Orthorhombic Br3F from first principles

Br3F was modelled from Cl3F (Cmc21) by replacing Cl by Br.

How was it computed?
Structure relaxed by HSE06+D3 in the program VASP. Relaxed separately: r2SCAN+D3(BJ) (our DFT code), the hybrid sX-LDA (VASP) and rVV10 (our DFT code).

Computing times, on virtual CPUs of a shared AMD EPYC server
Method | k-points | One run
HSE06+D3 (VASP) | 3×3×2 | not given
rVV10 (our DFT code) | 4×4×3 | 18 s on 1 CPU
r2SCAN+D3(BJ) (our DFT code) | 4×4×3 | 29 s on 1 CPU
sX-LDA (VASP) | 3×3×2 | not given
One run is the wall time to compute the 8-atom cell from scratch, at fixed geometry with those k-points, plus any analysis of its bands, orbitals and charges, which differs between methods. Semilocal runs correct the energies, forces and stresses of HSE06+D3 (VASP) and sX-LDA (VASP) for a coarse k-mesh, and a single run's time leaves them out.

The formation energy's elemental references include the Br2 molecule. HSE06+D3 (VASP): In tests on layered crystals, this functional mostly had a layer's own lattice within 1%, but put the layers 2 to 3% too far apart. sX-LDA is the LDA with full exact exchange under Thomas-Fermi (exponential) screening. This is VASP's form of it, with one range for all crystals, so its errors needn't be those of other published forms. sX-LDA typically makes a semiconductor's gap 0.5 eV too narrow. The HSE06+D3 k-mesh is coarse, which can put its gap about 0.05 eV off.

Where are the atoms?
The crystal is orthorhombic, Cmc21 (No. 36), with a = 7.476 Å, b = 8.599 Å, c = 7.809 Å. Its sites are F 4a (0, 0.365, 0.366); Br 4a (0, 0.013, 0.007), 4a (0, 0.725, 0.432), 4a (0, 0.686, 0.095).

What does the calculation predict?
Property | HSE06+D3 | r2SCAN+D3(BJ) | sX-LDA | rVV10
Band gap (eV) | 3.02 | 1.68 | 2.48 | 1.06
Formation energy (eV/atom) | n/a | −0.490 | n/a | −0.596
Volume per atom (Å³) | 31.38 | 27.72 | 26.59 | 27.19
Harmonic-mean electron mass (m_e) | n/a | 0.679 | 0.648 | 0.516
Harmonic-mean hole mass (m_e) | n/a | 2.37 | 1.96 | 2.07
Highest TO phonon at Γ (cm⁻¹) | 535 | 451 | n/a | 377

In HSE06+D3 the gap is indirect.

What is known of its stability?
At 0 K, HSE06+D3 finds a vibration that is very soft or unstable.